Computed properties of HgSnSe (Cmme)

The starting structure is a calculated one from the Alexandria database (agm005608679).

Method
The geometry is from r2SCAN (VASP, 450 eV cutoff) under symmetry constraints. Single-point runs followed with PBEsol+D3(BJ) (GPAW). Values from PBEsol (VASP) and the machine-learned potential PET-OMat-S follow a separate relaxation.

Computing times, on virtual CPUs of a shared Intel Xeon server
Method | k-points | One run
r2SCAN (VASP) | 9×9×4 | not given
PBEsol (VASP) | 9×9×4 | not given
PBEsol+D3(BJ) (GPAW) | 9×9×4 | 3.7 min on 2 CPUs
SCAN (VASP) | 9×9×4 | not given
r2SCAN-L (VASP) | 9×9×4 | not given
HSE06 (VASP) | 8×8×4 | not given
PET-OMat-S | n/a | under 1 s on 1 CPU
One run is the wall time to compute the 6-atom cell from scratch, at fixed geometry with those k-points, plus any analysis of its bands, orbitals and charges, which differs between methods. HSE06 (VASP) takes its exact exchange from every second k-point along each axis.

Optical values are for the mean permittivity over polarisations, from direct transitions, broadened by 0.1 eV or more, and lack excitons, local fields and phonons. They have a k-mesh of their own (14×14×6), which can leave them a few per cent off. Free electrons have Gaussian fillings of 0.2 eV here, and an assumed damping of 0.1 eV. In tests on known metals, the reflectance of orange or red light was typically 5 points off, but up to 30 in coloured ones such as copper and gold. In tests on known crystals, the index and extinction at 193 nm were typically 0.1 off, and at times 0.6. The density of states is a broadened average over interpolated bands, and can be 20% or more from the value at the Fermi level itself.

Structure
Orthorhombic, Cmme (No. 67), with a = 5.988 Å, b = 6.054 Å, c = 9.183 Å
Se 4g (0, 1/4, 0.641)
Sn 4g (0, 1/4, 0.341)
Hg 4c (0, 0, 0)

Stability
At 0 K, PET-OMat-S finds it unstable, with imaginary vibration at the zone centre (down to 53i cm⁻¹).

Properties
Property | r2SCAN | PBEsol | PET-OMat-S | PBEsol+D3(BJ)
Formation energy (eV/atom) | −0.263 | −0.279 | −0.275 | n/a
Volume per atom (Å³) | 27.74 | 25.74 | 29.24 | n/a
Reflectance at 589 nm (%) | 54.4 | 63.6 | n/a | 60.1
Refractive index at 589 nm | 4.56 | 4.28 | n/a | 4.25
Extinction coefficient at 193 nm | 1.61 | 1.67 | n/a | 1.61
Density of states within 0.4 eV of E_F (states/eV per atom) | 0.14 | 0.18 | n/a | 0.17

It has no band gap in r2SCAN. It has none in HSE06 either.